Relaxed structures: ScTiFe4

In ScTiFe4, every Fe atom was replaced by Mn, Co or W. Each began in the structure of ScTiFe4, and the atoms and the lattice relaxed within its symmetry.

ScTiFe4 (F-43m), spin-polarized, relaxed in BEEF-vdW (VASP) (doubtful):
{"group": "F-43m", "cell": {"a": 6.901}, "sites": [["Fe", "16e", 0.1248, 0.1248, 0.6248], ["Sc", "4a", 0, 0, 0], ["Ti", "4c", 0.25, 0.25, 0.25]]}

ScTiMn4 (F-43m), spin-polarized, relaxed in r2SCAN (our DFT code) (doubtful):
{"group": "F-43m", "cell": {"a": 7.36}, "sites": [["Mn", "16e", 0.1245, 0.1245, 0.6245], ["Sc", "4a", 0, 0, 0], ["Ti", "4c", 0.25, 0.25, 0.25]]}

ScTiMn4 (F-43m), spin-polarized, relaxed in r2SCAN+rVV10 (our DFT code) (doubtful):
{"group": "F-43m", "cell": {"a": 7.323}, "sites": [["Mn", "16e", 0.1246, 0.1246, 0.6246], ["Sc", "4a", 0, 0, 0], ["Ti", "4c", 0.25, 0.25, 0.25]]}

ScTiW4 (F-43m), relaxed in BEEF-vdW (VASP):
{"group": "F-43m", "cell": {"a": 7.562}, "sites": [["Sc", "4a", 0, 0, 0], ["Ti", "4c", 0.25, 0.25, 0.25], ["W", "16e", 0.1252, 0.1252, 0.6252]]}

ScTiW4 (F-43m), relaxed in r2SCAN+rVV10 (our DFT code):
{"group": "F-43m", "cell": {"a": 7.504}, "sites": [["Sc", "4a", 0, 0, 0], ["Ti", "4c", 0.25, 0.25, 0.25], ["W", "16e", 0.1252, 0.1252, 0.6252]]}

ScTiW4 (F-43m), held on the lattice of ScTiFe4, relaxed in r2SCAN (our DFT code):
{"group": "F-43m", "cell": {"a": 6.948}, "sites": [["Sc", "4a", 0, 0, 0], ["Ti", "4c", 0.25, 0.25, 0.25], ["W", "16e", 0.125, 0.125, 0.625]]}

ScTiW4 (F-43m), held on the lattice of ScTiFe4, relaxed in PBEsol (our DFT code):
{"group": "F-43m", "cell": {"a": 6.753}, "sites": [["Sc", "4a", 0, 0, 0], ["Ti", "4c", 0.25, 0.25, 0.25], ["W", "16e", 0.125, 0.125, 0.625]]}

ScTiW4 (F-43m), held on the lattice of ScTiFe4, relaxed in r2SCAN+rVV10 (our DFT code):
{"group": "F-43m", "cell": {"a": 6.922}, "sites": [["Sc", "4a", 0, 0, 0], ["Ti", "4c", 0.25, 0.25, 0.25], ["W", "16e", 0.125, 0.125, 0.625]]}
